Relaxed structures: Mn2B

In Mn2B, every Mn atom was replaced by Fe or Mo. Each began in the structure of Mn2B, and the atoms and the lattice relaxed within its symmetry.

Mo2B (I4/mcm), held on the lattice of Mn2B, relaxed in r2SCAN (VASP):
{"group": "I4/mcm", "cell": {"a": 5.022, "c": 4.07}, "sites": [["B", "4a", 0, 0, 0.25], ["Mo", "8h", 0.1643, 0.3357, 0]]}

Mo2B (I4/mcm), held on the lattice of Mn2B, relaxed in PBEsol (GPAW):
{"group": "I4/mcm", "cell": {"a": 5.026, "c": 4.072}, "sites": [["B", "4a", 0, 0, 0.25], ["Mo", "8h", 0.1642, 0.3358, 0]]}

Mo2B (I4/mcm), held on the lattice of Mn2B, relaxed in LDA (VASP):
{"group": "I4/mcm", "cell": {"a": 4.977, "c": 4.029}, "sites": [["B", "4a", 0, 0, 0.25], ["Mo", "8h", 0.1639, 0.3361, 0]]}
